Relaxed structures: Zn2SiO4

In Zn2SiO4, every O atom was replaced by S or Se. Each began in the structure of Zn2SiO4, and the atoms and the lattice relaxed within its symmetry.

Zn2SiO4 (I-42d), relaxed in PBEsol (GPAW):
{"group": "I-42d", "cell": {"a": 7.031, "c": 6.446}, "sites": [["O", "16e", 0.0151, 0.1951, 0.8573], ["Si", "4a", 0, 0, 0], ["Zn", "8d", 0.1565, 0.75, 0.625]]}

Zn2SiO4 (I-42d), relaxed in vdW-DF-cx (SIESTA):
{"group": "I-42d", "cell": {"a": 6.995, "c": 6.489}, "sites": [["O", "16e", 0.0001, 0.2015, 0.8644], ["Si", "4a", 0, 0, 0], ["Zn", "8d", 0.1678, 0.75, 0.625]]}

Zn2SiS4 (I-42d), relaxed in PBEsol (GPAW):
{"group": "I-42d", "cell": {"a": 8.336, "c": 7.893}, "sites": [["S", "16e", 0.0038, 0.7255, 0.3807], ["Si", "4a", 0, 0, 0], ["Zn", "8d", 0.1646, 0.75, 0.625]]}

Zn2SiS4 (I-42d), relaxed in r2SCAN (VASP):
{"group": "I-42d", "cell": {"a": 8.418, "c": 7.945}, "sites": [["S", "16e", 0.0012, 0.2187, 0.8642], ["Si", "4a", 0, 0, 0], ["Zn", "8d", 0.1648, 0.75, 0.625]]}

Zn2SiS4 (I-42d), relaxed in vdW-DF-cx (SIESTA):
{"group": "I-42d", "cell": {"a": 8.28, "c": 8.001}, "sites": [["S", "16e", 0.0216, 0.7339, 0.3716], ["Si", "4a", 0, 0, 0], ["Zn", "8d", 0.1798, 0.75, 0.625]]}

Zn2SiSe4 (I-42d), relaxed in PBEsol (GPAW):
{"group": "I-42d", "cell": {"a": 8.668, "c": 8.412}, "sites": [["Se", "16e", 0.0129, 0.7366, 0.373], ["Si", "4a", 0, 0, 0], ["Zn", "8d", 0.1641, 0.75, 0.625]]}

Zn2SiSe4 (I-42d), relaxed in r2SCAN (VASP):
{"group": "I-42d", "cell": {"a": 8.773, "c": 8.484}, "sites": [["Se", "16e", 0.0067, 0.73, 0.3779], ["Si", "4a", 0, 0, 0], ["Zn", "8d", 0.1619, 0.75, 0.625]]}

Zn2SiSe4 (I-42d), relaxed in vdW-DF-cx (SIESTA):
{"group": "I-42d", "cell": {"a": 8.652, "c": 8.583}, "sites": [["Se", "16e", 0.0267, 0.7414, 0.3684], ["Si", "4a", 0, 0, 0], ["Zn", "8d", 0.178, 0.75, 0.625]]}
